Relaxed structures: Mg2Pd5Al

Films of Mg2Pd5Al with (100) faces were cut to different thicknesses. Each has the bulk's composition, and bare surfaces. Indices refer to the conventional cell of the ordered crystal (Pbam). The in-plane lattice was held at the bulk's, and all atoms relaxed.

The (100) surface of Mg2Pd5Al (Pbam), 5.4 Å film, relaxed in r2SCAN:
16
Lattice="10.6219 0 0 0 4.1238 0 0 0 17.6662" pbc="T T F"
Mg 3.723 0 6.607
Pd 1.053 0 6.682
Pd 8.176 2.062 7.072
Pd 5.325 2.062 7.537
Al 0.013 2.062 7.588
Pd 2.558 2.062 7.883
Mg 6.837 0 8.26
Pd 9.492 0 8.483
Pd 4.181 0 9.184
Mg 1.526 0 9.407
Pd 7.869 2.062 9.783
Pd 0.014 2.062 10.129
Al 5.324 2.062 10.078
Pd 2.865 2.062 10.594
Pd 6.364 0 10.984
Mg 9.034 0 11.059

The (100) surface of Mg2Pd5Al (Pbam), 5.4 Å film, relaxed in PBEsol:
16
Lattice="10.5735 0 0 0 4.1051 0 0 0 17.6662" pbc="T T F"
Mg 3.721 0 6.592
Pd 1.064 0 6.715
Pd 8.127 2.053 7.084
Pd 5.293 2.053 7.545
Al 0.005 2.053 7.585
Pd 2.554 2.053 7.897
Mg 6.802 0 8.24
Pd 9.441 0 8.49
Pd 4.155 0 9.177
Mg 1.515 0 9.426
Pd 7.84 2.053 9.769
Pd 0.006 2.053 10.121
Al 5.291 2.053 10.082
Pd 2.84 2.053 10.582
Pd 6.351 0 10.951
Mg 9.008 0 11.074

The (100) surface of Mg2Pd5Al (Pbam), 8.1 Å film, relaxed in r2SCAN:
24
Lattice="10.6219 0 0 0 4.1238 0 0 0 20.3743" pbc="T T F"
Pd 1.061 0 6.642
Mg 3.76 0 6.632
Pd 8.178 2.062 7.012
Al 0.006 2.062 7.549
Pd 5.318 2.062 7.634
Pd 2.561 2.062 7.89
Mg 6.83 0 8.234
Pd 9.483 0 8.462
Pd 4.194 0 9.248
Mg 1.513 0 9.278
Pd 7.828 2.062 9.686
Pd 0 2.062 10.187
Al 5.311 2.062 10.187
Pd 2.794 2.062 10.689
Pd 6.428 0 11.127
Mg 9.109 0 11.096
Pd 1.138 0 11.913
Mg 3.791 0 12.14
Pd 8.061 2.062 12.485
Pd 5.304 2.062 12.74
Al 10.616 2.062 12.825
Pd 2.444 2.062 13.362
Mg 6.862 0 13.743
Pd 9.561 0 13.733

The (100) surface of Mg2Pd5Al (Pbam), 8.1 Å film, relaxed in PBEsol:
24
Lattice="10.5735 0 0 0 4.1051 0 0 0 20.3743" pbc="T T F"
Mg 3.761 0 6.623
Pd 1.075 0 6.671
Pd 8.129 2.053 7.039
Al 0.006 2.053 7.554
Pd 5.295 2.053 7.647
Pd 2.564 2.053 7.905
Mg 6.8 0 8.242
Pd 9.439 0 8.464
Pd 4.171 0 9.246
Mg 1.507 0 9.291
Pd 7.802 2.053 9.692
Pd 0 2.053 10.187
Al 5.287 2.053 10.187
Pd 2.772 2.053 10.682
Pd 6.403 0 11.128
Mg 9.066 0 11.084
Pd 1.134 0 11.91
Mg 3.774 0 12.133
Pd 8.01 2.053 12.469
Pd 5.279 2.053 12.728
Al 10.568 2.053 12.821
Pd 2.445 2.053 13.335
Pd 9.499 0 13.703
Mg 6.813 0 13.752

The (100) surface of Mg2Pd5Al (Pbam), 10.8 Å film, relaxed in r2SCAN:
32
Lattice="10.6219 0 0 0 4.1238 0 0 0 23.0825" pbc="T T F"
Pd 1.031 0 6.646
Mg 3.732 0 6.609
Pd 8.203 2.062 6.991
Al 0.004 2.062 7.595
Pd 5.315 2.062 7.625
Pd 2.549 2.062 7.862
Mg 6.836 0 8.201
Pd 9.477 0 8.484
Pd 4.2 0 9.219
Mg 1.512 0 9.292
Pd 7.823 2.062 9.659
Al 5.323 2.062 10.179
Pd 10.618 2.062 10.243
Pd 2.783 2.062 10.673
Pd 6.441 0 11.129
Mg 9.128 0 11.107
Pd 1.13 0 11.953
Mg 3.817 0 11.975
Pd 8.094 2.062 12.41
Pd 5.307 2.062 12.84
Al 0.012 2.062 12.903
Pd 2.512 2.062 13.424
Mg 6.823 0 13.791
Pd 9.511 0 13.864
Pd 4.166 0 14.599
Mg 1.525 0 14.882
Pd 7.86 2.062 15.22
Pd 0.004 2.062 15.458
Al 5.315 2.062 15.488
Pd 2.892 2.062 16.091
Pd 6.342 0 16.436
Mg 9.043 0 16.474

The (100) surface of Mg2Pd5Al (Pbam), 10.8 Å film, relaxed in PBEsol:
32
Lattice="10.5735 0 0 0 4.1051 0 0 0 23.0825" pbc="T T F"
Mg 3.732 0 6.607
Pd 1.043 0 6.682
Pd 8.15 2.053 7.028
Al 0.002 2.053 7.604
Pd 5.289 2.053 7.646
Pd 2.55 2.053 7.885
Mg 6.804 0 8.216
Pd 9.431 0 8.497
Pd 4.173 0 9.223
Mg 1.503 0 9.309
Pd 7.797 2.053 9.676
Al 5.294 2.053 10.19
Pd 10.566 2.053 10.25
Pd 2.757 2.053 10.674
Pd 6.413 0 11.129
Mg 9.083 0 11.111
Pd 1.126 0 11.954
Mg 3.796 0 11.972
Pd 8.043 2.053 12.409
Pd 5.279 2.053 12.832
Al 0.007 2.053 12.893
Pd 2.51 2.053 13.407
Mg 6.79 0 13.774
Pd 9.46 0 13.86
Pd 4.145 0 14.585
Mg 1.517 0 14.866
Pd 7.837 2.053 15.198
Pd 0.003 2.053 15.436
Al 5.288 2.053 15.478
Pd 2.864 2.053 16.055
Pd 6.329 0 16.401
Mg 9.019 0 16.476

The (100) surface of Mg2Pd5Al (Pbam), 13.5 Å film, relaxed in r2SCAN:
40
Lattice="10.6219 0 0 0 4.1238 0 0 0 25.7907" pbc="T T F"
Pd 1.045 0 6.63
Mg 3.756 0 6.613
Pd 8.198 2.062 6.987
Al 0.011 2.062 7.576
Pd 5.33 2.062 7.65
Pd 2.561 2.062 7.84
Mg 6.842 0 8.212
Pd 9.482 0 8.465
Pd 4.209 0 9.227
Mg 1.522 0 9.27
Pd 7.827 2.062 9.657
Pd 0.003 2.062 10.226
Al 5.328 2.062 10.216
Pd 2.791 2.062 10.649
Pd 6.447 0 11.149
Mg 9.13 0 11.094
Pd 1.125 0 11.922
Mg 3.821 0 11.989
Pd 8.094 2.062 12.396
Al 0 2.062 12.895
Pd 5.311 2.062 12.895
Pd 2.528 2.062 13.394
Mg 6.801 0 13.802
Pd 9.496 0 13.868
Pd 4.175 0 14.642
Mg 1.491 0 14.696
Pd 7.831 2.062 15.142
Al 5.293 2.062 15.575
Pd 10.619 2.062 15.564
Pd 2.795 2.062 16.133
Mg 9.1 0 16.521
Pd 6.412 0 16.563
Pd 1.14 0 17.326
Mg 3.78 0 17.579
Pd 8.061 2.062 17.95
Pd 5.292 2.062 18.141
Al 10.611 2.062 18.215
Pd 2.423 2.062 18.804
Mg 6.866 0 19.178
Pd 9.577 0 19.16

The (100) surface of Mg2Pd5Al (Pbam), 13.5 Å film, relaxed in PBEsol:
40
Lattice="10.5735 0 0 0 4.1051 0 0 0 25.7907" pbc="T T F"
Mg 3.756 0 6.617
Pd 1.057 0 6.672
Pd 8.148 2.053 7.03
Al 0.01 2.053 7.594
Pd 5.306 2.053 7.676
Pd 2.563 2.053 7.87
Mg 6.811 0 8.235
Pd 9.439 0 8.485
Pd 4.185 0 9.237
Mg 1.515 0 9.293
Pd 7.803 2.053 9.681
Pd 0.002 2.053 10.241
Al 5.302 2.053 10.231
Pd 2.769 2.053 10.658
Mg 9.087 0 11.103
Pd 6.421 0 11.157
Pd 1.125 0 11.929
Mg 3.803 0 11.992
Pd 8.045 2.053 12.403
Al 0 2.053 12.895
Pd 5.287 2.053 12.895
Pd 2.529 2.053 13.387
Mg 6.77 0 13.799
Pd 9.448 0 13.862
Pd 4.152 0 14.634
Mg 1.486 0 14.687
Pd 7.805 2.053 15.133
Pd 10.571 2.053 15.549
Al 5.271 2.053 15.56
Pd 2.77 2.053 16.109
Mg 9.058 0 16.497
Pd 6.389 0 16.554
Pd 1.135 0 17.305
Mg 3.762 0 17.555
Pd 8.01 2.053 17.921
Pd 5.268 2.053 18.114
Al 10.563 2.053 18.197
Pd 2.425 2.053 18.76
Pd 9.516 0 19.119
Mg 6.817 0 19.174
